Relaxed structures: Ba3MgNb2O9

The amount of Ti in Ba3MgNb2O9 was varied, by putting it in place of one Nb atom in cells of 45 and 30 atoms. In each cell the atoms and the lattice relaxed.

Ba3MgNb2O9 (P-3m1), relaxed in PBEsol (Quantum ESPRESSO):
{"group": "P-3m1", "cell": {"a": 5.761, "c": 7.071}, "sites": [["Ba", "1a", 0, 0, 0], ["Ba", "2d", "1/3", "2/3", 0.6664], ["Mg", "1b", 0, 0, 0.5], ["Nb", "2d", "1/3", "2/3", 0.1783], ["O", "3e", 0, 0.5, 0], ["O", "6i", 0.1714, 0.3427, 0.3256]]}

Ti substituting for Nb in Ba3MgNb2O9 (P-3m1), 16.7% Ti, spin-polarized, relaxed in r2SCAN (VASP):
{"group": "R3", "cell": {"a": 9.999, "c": 21.258}, "sites": [["Ba", "3a", 0, 0, 0.1126], ["Ba", "3a", 0, 0, 0.4432], ["Ba", "3a", 0, 0, 0.7777], ["Ba", "9b", 0.0024, 0.6668, 0.9994], ["Ba", "9b", 0.0041, 0.3373, 0.8889], ["Mg", "9b", 0.0011, 0.6673, 0.8335], ["Nb", "3a", 0, 0, 0.6066], ["Nb", "3a", 0, 0, 0.9405], ["Nb", "9b", 0.0002, 0.3317, 0.3923], ["O", "9b", 0.0003, 0.1664, 0.6666], ["O", "9b", 0.0003, 0.4955, 0.7756], ["O", "9b", 0.0005, 0.8384, 0.8914], ["O", "9b", 0.1601, 0.16, 0.2255], ["O", "9b", 0.1616, 0.3334, 0.7752], ["O", "9b", 0.1621, 0.3336, 0.4422], ["O", "9b", 0.1622, 0.1618, 0.5579], ["O", "9b", 0.1651, 0.4982, 0.0007], ["O", "9b", 0.1664, 0.0002, 0.9999], ["Ti", "3a", 0, 0, 0.2722]]}

Ti substituting for Nb in Ba3MgNb2O9 (P-3m1), 16.7% Ti, spin-polarized, relaxed in PBEsol (Quantum ESPRESSO):
{"group": "R3", "cell": {"a": 9.963, "c": 21.183}, "sites": [["Ba", "3a", 0, 0, 0.1126], ["Ba", "3a", 0, 0, 0.4432], ["Ba", "3a", 0, 0, 0.7779], ["Ba", "9b", 0.0026, 0.6668, 0.9995], ["Ba", "9b", 0.0042, 0.3374, 0.8887], ["Mg", "9b", 0.0013, 0.6674, 0.8335], ["Nb", "3a", 0, 0, 0.6069], ["Nb", "3a", 0, 0, 0.9408], ["Nb", "9b", 0.0002, 0.3315, 0.3919], ["O", "9b", 0.0005, 0.4958, 0.7756], ["O", "9b", 0.0005, 0.1664, 0.6666], ["O", "9b", 0.0006, 0.8381, 0.8914], ["O", "9b", 0.1601, 0.1599, 0.2257], ["O", "9b", 0.1618, 0.3334, 0.7751], ["O", "9b", 0.1625, 0.3338, 0.4422], ["O", "9b", 0.1626, 0.1621, 0.558], ["O", "9b", 0.165, 0.4982, 0.0007], ["O", "9b", 0.1664, 0.0004, 0.9999], ["Ti", "3a", 0, 0, 0.2719]]}

Ti substituting for Nb in Ba3MgNb2O9 (P-3m1), 25% Ti, spin-polarized, relaxed in r2SCAN (VASP):
30
Lattice="5.7659 0 0 -2.8829 4.9934 0 0 0 14.1632" pbc="T T T"
Ba 0 0 0.035
Ti 0 3.329 1.281
O 0 1.73 2.296
Ba 2.883 1.664 2.337
O -1.385 4.128 2.296
O 1.385 4.128 2.296
Mg 0 0 3.517
Ba 0 3.329 4.67
O 1.481 0.855 4.768
O 4.285 0.855 4.768
O 2.883 3.284 4.768
Nb 2.883 1.664 5.808
Ba 0 0 7.077
O 2.883 0.001 7.078
O 1.442 2.496 7.078
O 4.324 2.496 7.078
Nb 0 3.329 8.351
O 0 1.71 9.387
O -1.402 4.138 9.387
O 1.402 4.138 9.387
Ba 2.883 1.664 9.471
Mg 0 0 10.637
Ba 0 3.329 11.84
O 1.485 0.857 11.856
O 4.281 0.857 11.856
O 2.883 3.279 11.856
Nb 2.883 1.664 12.95
O 2.883 0.003 14.161
O 1.444 2.495 14.161
O 4.322 2.495 14.161

Ti substituting for Nb in Ba3MgNb2O9 (P-3m1), 25% Ti, spin-polarized, relaxed in PBEsol (Quantum ESPRESSO):
30
Lattice="5.7442 0 0 -2.8721 4.9746 0 0 0 14.1128" pbc="T T T"
Ba 0 0 0.035
Ti 0 3.316 1.283
O 0 1.724 2.283
Ba 2.872 1.658 2.332
O -1.379 4.113 2.283
O 1.379 4.113 2.283
Mg 0 0 3.502
Ba 0 3.316 4.654
O 1.473 0.85 4.75
O 4.271 0.85 4.75
O 2.872 3.274 4.75
Nb 2.872 1.658 5.794
Ba 0 0 7.051
O 2.872 0.001 7.051
O 1.437 2.487 7.051
O 4.307 2.487 7.051
Nb 0 3.316 8.317
O 0 1.7 9.351
Ba 2.872 1.658 9.444
O -1.4 4.124 9.351
O 1.4 4.124 9.351
Mg 0 0 10.599
O 1.478 0.853 11.814
O 4.266 0.853 11.814
Ba 0 3.316 11.8
O 2.872 3.268 11.814
Nb 2.872 1.658 12.917
O 2.872 0.002 14.11
O 1.438 2.486 14.11
O 4.306 2.486 14.11
